Relaxed structures: ScPb2NbO6

Biaxial strain was applied to ScPb2NbO6 in the (010) plane. Positive strain is tensile. Indices refer to the conventional cell of the ordered crystal (Pmm2). On the tetragonal axes of the simpler crystal in which Sc and Nb aren't told apart, (010) is of the type {100}. The atoms and the rest of the lattice relaxed, so that the only stress is the imposed one.

ScPb2NbO6 (Pmm2), -1% biaxial strain in the (010) plane, relaxed in PBEsol (VASP):
{"group": "Pmm2", "cell": {"a": 3.962, "b": 8.116, "c": 4.19}, "sites": [["Nb", "1d", 0.5, 0.5, 0.4285], ["O", "1a", 0, 0, 0.5109], ["O", "1b", 0, 0.5, 0.5006], ["O", "1c", 0.5, 0, 0.9632], ["O", "1d", 0.5, 0.5, 0.9917], ["O", "2h", 0.5, 0.2616, 0.5077], ["Pb", "2g", 0, 0.223, 0.886], ["Sc", "1c", 0.5, 0, 0.4372]]}

ScPb2NbO6 (Pmm2), -2% biaxial strain in the (010) plane, relaxed in PBEsol (VASP):
{"group": "Pmm2", "cell": {"a": 3.922, "b": 8.173, "c": 4.147}, "sites": [["Nb", "1d", 0.5, 0.5, 0.4301], ["O", "1a", 0, 0, 0.5124], ["O", "1b", 0, 0.5, 0.5038], ["O", "1c", 0.5, 0, 0.9612], ["O", "1d", 0.5, 0.5, 0.9879], ["O", "2h", 0.5, 0.2617, 0.5033], ["Pb", "2g", 0, 0.2226, 0.89], ["Sc", "1c", 0.5, 0, 0.4377]]}

ScPb2NbO6 (Pmm2), -3% biaxial strain in the (010) plane, relaxed in PBEsol (VASP):
{"group": "Pmm2", "cell": {"a": 3.882, "b": 8.232, "c": 4.105}, "sites": [["Nb", "1d", 0.5, 0.5, 0.4318], ["O", "1a", 0, 0, 0.514], ["O", "1b", 0, 0.5, 0.5078], ["O", "1c", 0.5, 0, 0.9593], ["O", "1d", 0.5, 0.5, 0.9845], ["O", "2h", 0.5, 0.2619, 0.4988], ["Pb", "2g", 0, 0.2223, 0.8936], ["Sc", "1c", 0.5, 0, 0.4376]]}

ScPb2NbO6 (Pmm2), -3% biaxial strain in the (010) plane, other dimensions held, relaxed in PBEsol (VASP):
{"group": "Pmm2", "cell": {"a": 3.882, "b": 8.059, "c": 4.105}, "sites": [["Nb", "1d", 0.5, 0.5, 0.4275], ["O", "1a", 0, 0, 0.5134], ["O", "1b", 0, 0.5, 0.5029], ["O", "1c", 0.5, 0, 0.96], ["O", "1d", 0.5, 0.5, 0.9796], ["O", "2h", 0.5, 0.2606, 0.5007], ["Pb", "2g", 0, 0.2234, 0.8983], ["Sc", "1c", 0.5, 0, 0.4383]]}
